Relaxed structures: Ti4Zn

In Ti4Zn, one Ti atom in 20 (next to 12 Ti) was replaced by Nb or Ta. All runs used one cell of 25 atoms, in which the atoms and the lattice relaxed.

Ti4Zn (I4/mmm), relaxed in r2SCAN:
{"group": "I4/mmm", "cell": {"a": 2.91, "c": 19.582}, "sites": [["Ti", "4e", 0, 0, 0.1967], ["Ti", "4e", 0, 0, 0.4053], ["Zn", "2a", 0, 0, 0]]}

Ti4Zn (I4/mmm), relaxed in HSE06:
{"group": "I4/mmm", "cell": {"a": 2.974, "c": 18.849}, "sites": [["Ti", "4e", 0, 0, 0.1941], ["Ti", "4e", 0, 0, 0.4048], ["Zn", "2a", 0, 0, 0]]}

Ti4Zn (I4/mmm), relaxed in HISS:
{"group": "I4/mmm", "cell": {"a": 2.974, "c": 18.692}, "sites": [["Ti", "4e", 0, 0, 0.1938], ["Ti", "4e", 0, 0, 0.405], ["Zn", "2a", 0, 0, 0]]}

Nb substituting for Ti (next to 12 Ti) in Ti4Zn (I4/mmm), 1 in 20, relaxed in r2SCAN:
{"group": "I4", "cell": {"a": 6.488, "c": 19.716}, "sites": [["Nb", "2a", 0, 0, 0.9993], ["Ti", "2a", 0, 0, 0.2042], ["Ti", "2a", 0, 0, 0.3948], ["Ti", "2a", 0, 0, 0.6028], ["Ti", "8c", 0.0941, 0.2984, 0.4971], ["Ti", "8c", 0.0994, 0.3, 0.8942], ["Ti", "8c", 0.1007, 0.3006, 0.7053], ["Ti", "8c", 0.1015, 0.3021, 0.1035], ["Zn", "2a", 0, 0, 0.7993], ["Zn", "8c", 0.0997, 0.2996, 0.2999]]}

Nb substituting for Ti (next to 12 Ti) in Ti4Zn (I4/mmm), 1 in 20, relaxed in PBEsol:
{"group": "I4", "cell": {"a": 6.341, "c": 19.946}, "sites": [["Nb", "2a", 0, 0, 0.0003], ["Ti", "2a", 0, 0, 0.2032], ["Ti", "2a", 0, 0, 0.3961], ["Ti", "2a", 0, 0, 0.6013], ["Ti", "8c", 0.0933, 0.2989, 0.4984], ["Ti", "8c", 0.0993, 0.2995, 0.8956], ["Ti", "8c", 0.1011, 0.3008, 0.7037], ["Ti", "8c", 0.1018, 0.3022, 0.1023], ["Zn", "2a", 0, 0, 0.7992], ["Zn", "8c", 0.0995, 0.2997, 0.2999]]}

Nb substituting for Ti (next to 12 Ti) in Ti4Zn (I4/mmm), 1 in 20, relaxed in HSE06:
{"group": "I4", "cell": {"a": 6.611, "c": 19.066}, "sites": [["Nb", "2a", 0, 0, 0.9978], ["Ti", "2a", 0, 0, 0.2036], ["Ti", "2a", 0, 0, 0.3953], ["Ti", "2a", 0, 0, 0.6038], ["Ti", "8c", 0.0951, 0.2969, 0.4956], ["Ti", "8c", 0.0999, 0.3011, 0.8947], ["Ti", "8c", 0.1, 0.3002, 0.7048], ["Ti", "8c", 0.1017, 0.3016, 0.1049], ["Zn", "2a", 0, 0, 0.7999], ["Zn", "8c", 0.1, 0.2998, 0.2998]]}

Ta substituting for Ti (next to 12 Ti) in Ti4Zn (I4/mmm), 1 in 20, relaxed in r2SCAN:
{"group": "I4", "cell": {"a": 6.474, "c": 19.801}, "sites": [["Ta", "2a", 0, 0, 0.9985], ["Ti", "2a", 0, 0, 0.2047], ["Ti", "2a", 0, 0, 0.395], ["Ti", "2a", 0, 0, 0.6028], ["Ti", "8c", 0.0966, 0.2992, 0.4973], ["Ti", "8c", 0.0996, 0.2994, 0.8945], ["Ti", "8c", 0.1004, 0.3005, 0.7052], ["Ti", "8c", 0.1007, 0.3008, 0.103], ["Zn", "2a", 0, 0, 0.7992], ["Zn", "8c", 0.0997, 0.2997, 0.3]]}

Ta substituting for Ti (next to 12 Ti) in Ti4Zn (I4/mmm), 1 in 20, relaxed in PBEsol:
{"group": "I4", "cell": {"a": 6.343, "c": 19.943}, "sites": [["Ta", "2a", 0, 0, 0.9995], ["Ti", "2a", 0, 0, 0.2036], ["Ti", "2a", 0, 0, 0.3961], ["Ti", "2a", 0, 0, 0.6015], ["Ti", "8c", 0.0951, 0.2993, 0.4985], ["Ti", "8c", 0.0995, 0.2991, 0.8958], ["Ti", "8c", 0.1008, 0.3006, 0.7038], ["Ti", "8c", 0.101, 0.3011, 0.102], ["Zn", "2a", 0, 0, 0.7992], ["Zn", "8c", 0.0996, 0.2999, 0.2999]]}

Ta substituting for Ti (next to 12 Ti) in Ti4Zn (I4/mmm), 1 in 20, relaxed in HSE06:
{"group": "I4", "cell": {"a": 6.611, "c": 19.076}, "sites": [["Ta", "2a", 0, 0, 0.998], ["Ti", "2a", 0, 0, 0.2037], ["Ti", "2a", 0, 0, 0.3954], ["Ti", "2a", 0, 0, 0.6052], ["Ti", "8c", 0.0995, 0.3004, 0.1045], ["Ti", "8c", 0.0998, 0.3003, 0.705], ["Ti", "8c", 0.0999, 0.2998, 0.4954], ["Ti", "8c", 0.1001, 0.3008, 0.8948], ["Zn", "2a", 0, 0, 0.7996], ["Zn", "8c", 0.0999, 0.2994, 0.2999]]}

Ta substituting for Ti (next to 12 Ti) in Ti4Zn (I4/mmm), 1 in 20, relaxed in HISS (doubtful: it relaxed to a cell whose proportions differ from the given one's by over 8%):
{"group": "I4", "cell": {"a": 6.646, "c": 18.806}, "sites": [["Ta", "2a", 0, 0, 0.9979], ["Ti", "2a", 0, 0, 0.2042], ["Ti", "2a", 0, 0, 0.3963], ["Ti", "2a", 0, 0, 0.6103], ["Ti", "8c", 0.0912, 0.2981, 0.1052], ["Ti", "8c", 0.1003, 0.2998, 0.7053], ["Ti", "8c", 0.1012, 0.3006, 0.8942], ["Ti", "8c", 0.1046, 0.3083, 0.4933], ["Zn", "2a", 0, 0, 0.7993], ["Zn", "8c", 0.0993, 0.2991, 0.2999]]}
